Relaxed structures: Sn4GeSi7

A uniaxial stress strained Sn4GeSi7 along [010]. Positive strain is tensile. Indices refer to the conventional cell of the ordered crystal (Cm). The atoms and the rest of the lattice relaxed, so that the only stress is the imposed one.

Sn4GeSi7 (Cm), relaxed in r2SCAN (VASP):
{"group": "Cm", "cell": {"a": 18.044, "b": 4.108, "c": 8.291, "beta": 103.72}, "sites": [["Ge", "2a", 0.3304, 0.5, 0.4197], ["Si", "2a", 0.001, 0.5, 0.754], ["Si", "2a", 0.0793, 0, 0.802], ["Si", "2a", 0.1717, 0, 0.0687], ["Si", "2a", 0.2488, 0.5, 0.1244], ["Si", "2a", 0.2532, 0.5, 0.6204], ["Si", "2a", 0.4115, 0, 0.4758], ["Si", "2a", 0.4213, 0, 0.9435], ["Sn", "2a", 0.0891, 0, 0.2794], ["Sn", "2a", 0.1688, 0, 0.6002], ["Sn", "2a", 0.336, 0.5, 0.9129], ["Sn", "2a", 0.4888, 0, 0.2491]]}

Sn4GeSi7 (Cm), relaxed in PBEsol (VASP):
{"group": "Cm", "cell": {"a": 18.028, "b": 4.077, "c": 8.282, "beta": 103.7}, "sites": [["Ge", "2a", 0.1697, 0, 0.5813], ["Si", "2a", 0.0782, 0.5, 0.0565], ["Si", "2a", 0.0887, 0.5, 0.5222], ["Si", "2a", 0.2467, 0, 0.3801], ["Si", "2a", 0.251, 0, 0.8754], ["Si", "2a", 0.3279, 0.5, 0.9331], ["Si", "2a", 0.421, 0.5, 0.1977], ["Si", "2a", 0.4987, 0, 0.2463], ["Sn", "2a", 0.0123, 0.5, 0.7502], ["Sn", "2a", 0.1643, 0, 0.0872], ["Sn", "2a", 0.3317, 0.5, 0.399], ["Sn", "2a", 0.4098, 0.5, 0.721]]}

Sn4GeSi7 (Cm), relaxed in LDA (CP2K):
{"group": "Cm", "cell": {"a": 17.761, "b": 4.052, "c": 8.167, "beta": 103.63}, "sites": [["Ge", "2a", 0.3306, 0.5, 0.4192], ["Si", "2a", 0.0011, 0.5, 0.7533], ["Si", "2a", 0.0794, 0, 0.8015], ["Si", "2a", 0.1715, 0, 0.0697], ["Si", "2a", 0.2489, 0.5, 0.1248], ["Si", "2a", 0.253, 0.5, 0.6207], ["Si", "2a", 0.4117, 0, 0.4748], ["Si", "2a", 0.421, 0, 0.9444], ["Sn", "2a", 0.0886, 0, 0.2808], ["Sn", "2a", 0.1687, 0, 0.5989], ["Sn", "2a", 0.3358, 0.5, 0.9129], ["Sn", "2a", 0.4897, 0, 0.2489]]}

Sn4GeSi7 (Cm), -2% uniaxial strain along [010], relaxed in r2SCAN (VASP):
{"group": "Cm", "cell": {"a": 18.175, "b": 4.026, "c": 8.306, "beta": 103.63}, "sites": [["Ge", "2a", 0.3301, 0.5, 0.4193], ["Si", "2a", 0.0008, 0.5, 0.7536], ["Si", "2a", 0.0795, 0, 0.8022], ["Si", "2a", 0.1714, 0, 0.0676], ["Si", "2a", 0.249, 0.5, 0.1246], ["Si", "2a", 0.2539, 0.5, 0.6207], ["Si", "2a", 0.4117, 0, 0.4766], ["Si", "2a", 0.422, 0, 0.9437], ["Sn", "2a", 0.0903, 0, 0.2797], ["Sn", "2a", 0.1682, 0, 0.6005], ["Sn", "2a", 0.3353, 0.5, 0.9128], ["Sn", "2a", 0.4877, 0, 0.2489]]}

Sn4GeSi7 (Cm), -2% uniaxial strain along [010], relaxed in PBEsol (VASP):
{"group": "Cm", "cell": {"a": 18.164, "b": 3.996, "c": 8.309, "beta": 103.63}, "sites": [["Ge", "2a", 0.33, 0.5, 0.4185], ["Si", "2a", 0.001, 0.5, 0.7531], ["Si", "2a", 0.0793, 0, 0.8027], ["Si", "2a", 0.1719, 0, 0.0656], ["Si", "2a", 0.2493, 0.5, 0.125], ["Si", "2a", 0.2541, 0.5, 0.6201], ["Si", "2a", 0.4116, 0, 0.4791], ["Si", "2a", 0.4225, 0, 0.9432], ["Sn", "2a", 0.0917, 0, 0.2796], ["Sn", "2a", 0.1677, 0, 0.6016], ["Sn", "2a", 0.3349, 0.5, 0.9125], ["Sn", "2a", 0.4862, 0, 0.2489]]}

Sn4GeSi7 (Cm), -2% uniaxial strain along [010], relaxed in LDA (CP2K):
{"group": "Cm", "cell": {"a": 17.898, "b": 3.971, "c": 8.185, "beta": 103.52}, "sites": [["Ge", "2a", 0.3302, 0.5, 0.4188], ["Si", "2a", 0.0008, 0.5, 0.7527], ["Si", "2a", 0.0797, 0, 0.8019], ["Si", "2a", 0.1712, 0, 0.0685], ["Si", "2a", 0.2492, 0.5, 0.1252], ["Si", "2a", 0.2538, 0.5, 0.6209], ["Si", "2a", 0.4119, 0, 0.4759], ["Si", "2a", 0.4217, 0, 0.9444], ["Sn", "2a", 0.0899, 0, 0.2813], ["Sn", "2a", 0.168, 0, 0.5993], ["Sn", "2a", 0.3351, 0.5, 0.9127], ["Sn", "2a", 0.4884, 0, 0.2484]]}

Sn4GeSi7 (Cm), -1% uniaxial strain along [010], relaxed in r2SCAN (VASP):
{"group": "Cm", "cell": {"a": 18.107, "b": 4.067, "c": 8.298, "beta": 103.67}, "sites": [["Ge", "2a", 0.1697, 0, 0.5805], ["Si", "2a", 0.0783, 0.5, 0.0564], ["Si", "2a", 0.0884, 0.5, 0.5238], ["Si", "2a", 0.2465, 0, 0.3795], ["Si", "2a", 0.2511, 0, 0.8755], ["Si", "2a", 0.3284, 0.5, 0.9318], ["Si", "2a", 0.4206, 0.5, 0.1979], ["Si", "2a", 0.4991, 0, 0.2461], ["Sn", "2a", 0.0117, 0.5, 0.751], ["Sn", "2a", 0.1643, 0, 0.0872], ["Sn", "2a", 0.3316, 0.5, 0.3998], ["Sn", "2a", 0.4104, 0.5, 0.7206]]}

Sn4GeSi7 (Cm), -1% uniaxial strain along [010], relaxed in PBEsol (VASP):
{"group": "Cm", "cell": {"a": 18.099, "b": 4.037, "c": 8.294, "beta": 103.65}, "sites": [["Ge", "2a", 0.3301, 0.5, 0.4186], ["Si", "2a", 0.0012, 0.5, 0.7534], ["Si", "2a", 0.0791, 0, 0.8025], ["Si", "2a", 0.172, 0, 0.0663], ["Si", "2a", 0.2491, 0.5, 0.1248], ["Si", "2a", 0.2537, 0.5, 0.6201], ["Si", "2a", 0.4114, 0, 0.4784], ["Si", "2a", 0.4222, 0, 0.9434], ["Sn", "2a", 0.0909, 0, 0.2793], ["Sn", "2a", 0.168, 0, 0.6012], ["Sn", "2a", 0.3353, 0.5, 0.9127], ["Sn", "2a", 0.487, 0, 0.2494]]}

Sn4GeSi7 (Cm), -1% uniaxial strain along [010], relaxed in LDA (CP2K):
{"group": "Cm", "cell": {"a": 17.831, "b": 4.012, "c": 8.174, "beta": 103.57}, "sites": [["Ge", "2a", 0.1696, 0, 0.581], ["Si", "2a", 0.0787, 0.5, 0.0555], ["Si", "2a", 0.0882, 0.5, 0.5247], ["Si", "2a", 0.2466, 0, 0.3792], ["Si", "2a", 0.2509, 0, 0.875], ["Si", "2a", 0.3286, 0.5, 0.9308], ["Si", "2a", 0.4204, 0.5, 0.1984], ["Si", "2a", 0.499, 0, 0.2469], ["Sn", "2a", 0.0108, 0.5, 0.7512], ["Sn", "2a", 0.1645, 0, 0.0872], ["Sn", "2a", 0.3317, 0.5, 0.4011], ["Sn", "2a", 0.4108, 0.5, 0.719]]}

Sn4GeSi7 (Cm), +1% uniaxial strain along [010], relaxed in r2SCAN (VASP):
{"group": "Cm", "cell": {"a": 17.98, "b": 4.15, "c": 8.285, "beta": 103.78}, "sites": [["Ge", "2a", 0.3306, 0.5, 0.4198], ["Si", "2a", 0.0011, 0.5, 0.7541], ["Si", "2a", 0.0792, 0, 0.8019], ["Si", "2a", 0.1718, 0, 0.0689], ["Si", "2a", 0.2487, 0.5, 0.1244], ["Si", "2a", 0.2528, 0.5, 0.6204], ["Si", "2a", 0.4113, 0, 0.4755], ["Si", "2a", 0.421, 0, 0.9433], ["Sn", "2a", 0.0887, 0, 0.2792], ["Sn", "2a", 0.1691, 0, 0.6003], ["Sn", "2a", 0.3364, 0.5, 0.9131], ["Sn", "2a", 0.4893, 0, 0.2492]]}

Sn4GeSi7 (Cm), +1% uniaxial strain along [010], relaxed in PBEsol (VASP):
{"group": "Cm", "cell": {"a": 17.954, "b": 4.118, "c": 8.272, "beta": 103.78}, "sites": [["Ge", "2a", 0.1696, 0, 0.5812], ["Si", "2a", 0.0785, 0.5, 0.0565], ["Si", "2a", 0.089, 0.5, 0.5227], ["Si", "2a", 0.247, 0, 0.3802], ["Si", "2a", 0.2513, 0, 0.8757], ["Si", "2a", 0.3277, 0.5, 0.9326], ["Si", "2a", 0.4212, 0.5, 0.1979], ["Si", "2a", 0.4985, 0, 0.2461], ["Sn", "2a", 0.0116, 0.5, 0.7499], ["Sn", "2a", 0.1639, 0, 0.087], ["Sn", "2a", 0.3314, 0.5, 0.3989], ["Sn", "2a", 0.4103, 0.5, 0.7213]]}

Sn4GeSi7 (Cm), +1% uniaxial strain along [010], relaxed in LDA (CP2K):
{"group": "Cm", "cell": {"a": 17.695, "b": 4.093, "c": 8.16, "beta": 103.71}, "sites": [["Ge", "2a", 0.3308, 0.5, 0.4194], ["Si", "2a", 0.0013, 0.5, 0.7535], ["Si", "2a", 0.0793, 0, 0.8014], ["Si", "2a", 0.1717, 0, 0.0701], ["Si", "2a", 0.2487, 0.5, 0.1247], ["Si", "2a", 0.2527, 0.5, 0.6206], ["Si", "2a", 0.4115, 0, 0.4745], ["Si", "2a", 0.4206, 0, 0.9442], ["Sn", "2a", 0.0881, 0, 0.2806], ["Sn", "2a", 0.169, 0, 0.5991], ["Sn", "2a", 0.3362, 0.5, 0.913], ["Sn", "2a", 0.4902, 0, 0.2491]]}

Sn4GeSi7 (Cm), +2% uniaxial strain along [010], relaxed in r2SCAN (VASP):
{"group": "Cm", "cell": {"a": 17.918, "b": 4.191, "c": 8.28, "beta": 103.85}, "sites": [["Ge", "2a", 0.3307, 0.5, 0.4199], ["Si", "2a", 0.0012, 0.5, 0.7542], ["Si", "2a", 0.0791, 0, 0.8018], ["Si", "2a", 0.172, 0, 0.0692], ["Si", "2a", 0.2486, 0.5, 0.1244], ["Si", "2a", 0.2525, 0.5, 0.6202], ["Si", "2a", 0.4112, 0, 0.4753], ["Si", "2a", 0.4206, 0, 0.943], ["Sn", "2a", 0.0883, 0, 0.279], ["Sn", "2a", 0.1695, 0, 0.6005], ["Sn", "2a", 0.3367, 0.5, 0.9132], ["Sn", "2a", 0.4897, 0, 0.2493]]}

Sn4GeSi7 (Cm), +2% uniaxial strain along [010], relaxed in PBEsol (VASP):
{"group": "Cm", "cell": {"a": 17.882, "b": 4.159, "c": 8.264, "beta": 103.89}, "sites": [["Ge", "2a", 0.3306, 0.5, 0.419], ["Si", "2a", 0.0016, 0.5, 0.7541], ["Si", "2a", 0.0786, 0, 0.8019], ["Si", "2a", 0.1725, 0, 0.0678], ["Si", "2a", 0.2486, 0.5, 0.1242], ["Si", "2a", 0.2526, 0.5, 0.6197], ["Si", "2a", 0.4109, 0, 0.4769], ["Si", "2a", 0.4211, 0, 0.9433], ["Sn", "2a", 0.0892, 0, 0.2785], ["Sn", "2a", 0.169, 0, 0.6012], ["Sn", "2a", 0.3365, 0.5, 0.9132], ["Sn", "2a", 0.4889, 0, 0.2504]]}

Sn4GeSi7 (Cm), +2% uniaxial strain along [010], relaxed in LDA (CP2K):
{"group": "Cm", "cell": {"a": 17.632, "b": 4.133, "c": 8.154, "beta": 103.76}, "sites": [["Ge", "2a", 0.3309, 0.5, 0.4195], ["Si", "2a", 0.0014, 0.5, 0.7536], ["Si", "2a", 0.0791, 0, 0.8013], ["Si", "2a", 0.1718, 0, 0.0703], ["Si", "2a", 0.2485, 0.5, 0.1246], ["Si", "2a", 0.2524, 0.5, 0.6204], ["Si", "2a", 0.4114, 0, 0.4743], ["Si", "2a", 0.4203, 0, 0.9439], ["Sn", "2a", 0.0877, 0, 0.2805], ["Sn", "2a", 0.1693, 0, 0.5992], ["Sn", "2a", 0.3365, 0.5, 0.9132], ["Sn", "2a", 0.4906, 0, 0.2492]]}

Sn4GeSi7 (Cm), +2% uniaxial strain along [010], other dimensions held, relaxed in r2SCAN (VASP):
{"group": "Cm", "cell": {"a": 18.046, "b": 4.191, "c": 8.291, "beta": 103.72}, "sites": [["Ge", "2a", 0.3307, 0.5, 0.4199], ["Si", "2a", 0.0011, 0.5, 0.7541], ["Si", "2a", 0.0792, 0, 0.8017], ["Si", "2a", 0.1718, 0, 0.0692], ["Si", "2a", 0.2485, 0.5, 0.1242], ["Si", "2a", 0.2527, 0.5, 0.6205], ["Si", "2a", 0.4113, 0, 0.4751], ["Si", "2a", 0.4206, 0, 0.9432], ["Sn", "2a", 0.0883, 0, 0.2794], ["Sn", "2a", 0.1696, 0, 0.6004], ["Sn", "2a", 0.3367, 0.5, 0.9132], ["Sn", "2a", 0.4898, 0, 0.2491]]}

Sn4GeSi7 (Cm), +2% uniaxial strain along [010], other dimensions held, relaxed in PBEsol (VASP):
{"group": "Cm", "cell": {"a": 18.028, "b": 4.159, "c": 8.282, "beta": 103.7}, "sites": [["Ge", "2a", 0.3306, 0.5, 0.419], ["Si", "2a", 0.0015, 0.5, 0.7539], ["Si", "2a", 0.0788, 0, 0.802], ["Si", "2a", 0.1722, 0, 0.0678], ["Si", "2a", 0.2485, 0.5, 0.1242], ["Si", "2a", 0.2528, 0.5, 0.6201], ["Si", "2a", 0.411, 0, 0.4767], ["Si", "2a", 0.4211, 0, 0.9433], ["Sn", "2a", 0.0892, 0, 0.279], ["Sn", "2a", 0.1691, 0, 0.601], ["Sn", "2a", 0.3364, 0.5, 0.9131], ["Sn", "2a", 0.4889, 0, 0.2499]]}

Sn4GeSi7 (Cm), +2% uniaxial strain along [010], other dimensions held, relaxed in LDA (CP2K):
{"group": "Cm", "cell": {"a": 17.76, "b": 4.133, "c": 8.167, "beta": 103.63}, "sites": [["Ge", "2a", 0.3309, 0.5, 0.4195], ["Si", "2a", 0.0013, 0.5, 0.7535], ["Si", "2a", 0.0793, 0, 0.8013], ["Si", "2a", 0.1716, 0, 0.0703], ["Si", "2a", 0.2485, 0.5, 0.1245], ["Si", "2a", 0.2525, 0.5, 0.6207], ["Si", "2a", 0.4114, 0, 0.4742], ["Si", "2a", 0.4203, 0, 0.9441], ["Sn", "2a", 0.0877, 0, 0.2808], ["Sn", "2a", 0.1694, 0, 0.5991], ["Sn", "2a", 0.3364, 0.5, 0.9131], ["Sn", "2a", 0.4907, 0, 0.249]]}
